Ti2ZrMoSe6S2 (C2)

Ti2ZrMoSe6S2 was derived from Ti2ZrMoSe8 (C2/m; itself made from ZrTiSe4 by substitution) by replacing 25% of the Se by S in an ordered pattern.

We optimised the atoms and lattice with plane-wave r2SCAN+rVV10, keeping the symmetry. We then ran the hybrid HSE06 on the result.

Computing times, on virtual CPUs of a shared AMD EPYC server
Method | k-points | One run
r2SCAN+rVV10 | 5×5×5 | 5 min on 2 CPUs
r2SCAN | 5×5×5 | 2.9 min on 2 CPUs
HSE06 | 5×5×5 | 3.5 min on 12 CPUs
PBEsol+DMFT (w2dynamics) | 6×6×6 | not given
One run is the wall time to compute the 12-atom cell from scratch, at fixed geometry with those k-points, plus any analysis of its bands, orbitals and charges, which differs between methods. DMFT's k-points and times are for primitive cells, which can have fewer atoms, and one run covers its bands and all the iterations of its loop.

r2SCAN+rVV10 tends to overstate a metal's moments. The formation energy's elemental references include the S8 molecule. HSE06 tends to make a metal's bands too wide and its moments too large, so a GGA is often nearer to measurement. The density of states is a broadened average over interpolated bands, and can be 20% or more from the value at the Fermi level itself. Bulk Ti2ZrMoSe6S2 was computed with parallel spins. At its relaxed geometry under rVV10, the lower of two antiparallel starts ends about 20 meV per magnetic atom higher, and no other order was tried. That test may not hold for r2SCAN+rVV10, which finds much larger moments.

data_Ti2ZrMoSe6S2
_symmetry_space_group_name_H-M 'C2'
_symmetry_Int_Tables_number 5
_cell_length_a 12.179
_cell_length_b 7.103
_cell_length_c 6.145
_cell_angle_alpha 90
_cell_angle_beta 90.39
_cell_angle_gamma 90
loop_
_atom_site_label
_atom_site_fract_x
_atom_site_fract_y
_atom_site_fract_z
Ti1 0 0.7442 0
Ti2 0 0.2569 0
S1 0.3835 0.2419 0.3211
Se1 0.1283 0.5002 0.1654
Se2 0.1285 0.0011 0.1546
Se3 0.1298 0.259 0.6727
Zr1 0 0.9916 0.5
Mo1 0 0.5028 0.5

Property | Method and value
Formation energy (eV/atom) | r2SCAN+rVV10 gives −1.211
Spin moment per atom (μB) | r2SCAN+rVV10 gives 0.18, HSE06 gives 0.17
Volume per atom (Å³) | r2SCAN+rVV10 gives 22.15
Density of states within 0.4 eV of E_F (states/eV per atom) | r2SCAN+rVV10 gives 0.31, HSE06 gives 0.19

It has no band gap in r2SCAN+rVV10, and the states at the Fermi level are mainly Se p and Mo d. It has none in HSE06 either. rVV10 in a DFT program disagrees on the density of states within 0.4 eV of E_F, giving 0.46 states/eV per atom. Dynamical mean-field theory (PBEsol+DMFT in w2dynamics; U = 3.2 eV and J = 0.53 eV on Mo d; U = 3.7 eV and J = 0.57 eV on Ti d; a static U of 3 eV on S p and 3 eV on Se p) describes the paramagnet at 600 K. Such results depend on U and J, and some true Mott insulators stay metals. The paramagnet is a bad metal, in which d electrons of Mo scatter too strongly to form quasiparticles, so it has no mass enhancement. It has unscreened d moments of up to 1.2 μB.